Computed properties of TaTiW2 (P2/m)

TaTiW2 was derived from TaNbW2 (P2/m; itself made from TaW by substitution) by replacing Nb by Ti.

The geometry is from PBEsol (420 eV cutoff) under symmetry constraints. Single-point runs followed with r2SCAN+SOC. Values from the machine-learned potential SevenNet-0 follow a separate relaxation.

Computing times, on virtual CPUs of a shared Intel Xeon (Granite Rapids) server
Method | k-points | One run
PBEsol | 14×9×7 | 1.8 min on 1 CPU
r2SCAN+SOC | 14×9×7 | 5.9 min on 2 CPUs
SevenNet-0 | n/a | under 1 s on 1 CPU
One run is the wall time to compute the 4-atom cell from scratch, at fixed geometry with those k-points, plus any analysis of its bands, orbitals and charges, which differs between methods.

The density of states is a broadened average over interpolated bands, and can be 20% or more from the value at the Fermi level itself. The Fermi velocity is from interpolated bands, which at times puts it 10 to 20% too low.

Property | PBEsol | r2SCAN+SOC | SevenNet-0
Formation energy (eV/atom) | −0.036 | n/a | −0.178
Volume per atom (Å³) | 16.10 | n/a | 16.63
Bulk modulus (GPa) | n/a | n/a | 215
Density of states at E_F (states/eV per atom) | 1.15 | 1.05 | n/a
Highest phonon at Γ (cm⁻¹) | 271 | n/a | 234
Mean Fermi velocity (10⁵ m/s) | 3.9 | 3.9 | n/a

It has no band gap in PBEsol, and the states at the Fermi level are mainly Ti d and W d.

At 0 K, PBEsol finds no imaginary vibration at the zone centre.

Monoclinic, P2/m (No. 10), with a = 2.773 Å, b = 4.475 Å, c = 5.263 Å, β = 99.7°
Ti 1g (1/2, 0, 1/2)
Ta 1a (0, 0, 0)
W 2n (0.246, 1/2, 0.747)